Cubic Li2MoO4 from first principles

Li2MoO4 was modelled from Na2MoO4 (Fd-3m) by replacing Na by Li.

VASP relaxed the cell in PBEsol, with PBE PAW potentials (Li_sv, O, Mo_sv), a 520 eV cutoff, Gaussian smearing of 0.02 eV. That geometry also served for the hybrid HSE06@PBE (GPAW) and r2SCAN (GPAW). A copy was also relaxed with the machine-learned potential PET-OMAD-S.

Computing times, on virtual CPUs of a shared server
Method | k-points | One run
PBEsol (VASP) | 5×5×5 | not given
r2SCAN (GPAW) | 5×5×5 | 6.8 min on 2 CPUs
HSE06@PBE (GPAW) | 3×3×3 | 1.9 min on 4 CPUs
PET-OMAD-S | n/a | under 1 s on 1 CPU
One run is the wall time to compute the 14-atom cell from scratch, at fixed geometry with those k-points, plus any analysis of its bands, orbitals and charges, which differs between methods.

The crystal is cubic, Fd-3m (No. 227, origin choice 1), with a = 8.395 Å. Its sites are O 32e (0.128, 0.128, 0.372); Li 16d (0.125, 0.125, 0.625); Mo 8a (0, 0, 0). Li has 6 O at 2.12 Å; Mo has 4 O at 1.78 Å.

At 0 K, PBEsol finds no imaginary vibration at the zone centre.

Property | Method and value
Band gap (eV) | PBEsol gives 3.94, HSE06@PBE gives 5.80, r2SCAN gives 4.26
Formation energy (eV/atom) | PBEsol gives −2.218
Volume per atom (Å³) | PBEsol gives 10.57, PET-OMAD-S gives 10.56
Mean static permittivity | PBEsol gives 10.8
Bulk modulus (GPa) | PBEsol gives 72, PET-OMAD-S gives 80
Harmonic-mean electron mass (m_e) | PBEsol gives 2.281, r2SCAN gives 2.378
Long-wavelength refractive index | PBEsol gives 1.88
Shear modulus (GPa) | PBEsol gives 38, PET-OMAD-S gives 44
Debye temperature from elasticity (K) | PBEsol gives 474, PET-OMAD-S gives 508

In PBEsol the gap is nearly direct; the valence edge is mainly O p; the conduction edge is mainly Mo d.

The measured lattice constant a is 8.45 Å (Driscoll et al., 2023), while PBEsol gives 8.395 Å. The measured volume per atom is 10.77 Å³ (Driscoll et al., 2023), while PBEsol gives 10.57 Å³.